Crystal record: W2Hf3C5 (I-4m2)

This crystal was derived from W2Si3C5 (I-4m2; itself made from SiC by substitution) by replacing Si by Hf.

VASP relaxed the cell in r2SCAN, with PBE PAW potentials (C, Hf_pv, W_sv), a 520 eV cutoff, Gaussian smearing of 0.1 eV. A copy was also relaxed with PBEsol (VASP) and the machine-learned potential PET-MAD-S 1.6.

Computing times, on virtual CPUs of a shared Intel Xeon server
Method | k-points | One run
r2SCAN (VASP) | 9×9×9 | 4.1 min on 2 CPUs
PBEsol (VASP) | 9×9×9 | 4.8 min on 1 CPU
SCAN (VASP) | 9×9×9 | 5.8 min on 2 CPUs
PET-MAD-S 1.6 | n/a | under 1 s on 1 CPU
One run is the wall time to compute the 10-atom cell from scratch, at fixed geometry with those k-points, plus any analysis of its bands, orbitals and charges, which differs between methods.

The formation energy's elemental references include diamond-cubic C. The density of states is a broadened average over interpolated bands, and can be 20% or more from the value at the Fermi level itself. A review of the runs doubts the density of states, as the average over energy may be far from the value at the Fermi level itself, and can even change the other way.

The crystal is tetragonal (I-4m2). Its primitive cell in POSCAR format:
W2Hf3C5
1.0
0 -3.4085 0
-3.4085 0 0
1.7042 -1.7042 -12.4424
C Hf W
5 3 2
Direct
0.8032 0.1968 0.3937
0.1968 0.8032 0.6063
0.5897 0.4103 0.8207
0 0 0
0.4103 0.5897 0.1793
0.1449 0.3551 0.7102
0.3551 0.1449 0.2898
0.75 0.75 0.5
0.5465 0.9535 0.9069
0.9535 0.5465 0.0931

Method | Formation energy (eV/atom) | Volume per atom (Å³) | Bulk modulus (GPa) | Density of states at E_F (states/eV per atom)
r2SCAN | −0.166 | 14.46 | n/a | 0.31
PBEsol | 0.005 | 14.25 | n/a | 0.36
PET-MAD-S 1.6 | −0.155 | 14.50 | 193 | n/a

It has no band gap in r2SCAN, and the states at the Fermi level are mainly W d and Hf d.

At 0 K, PET-MAD-S 1.6 finds no imaginary vibration in a supercell of 40 atoms.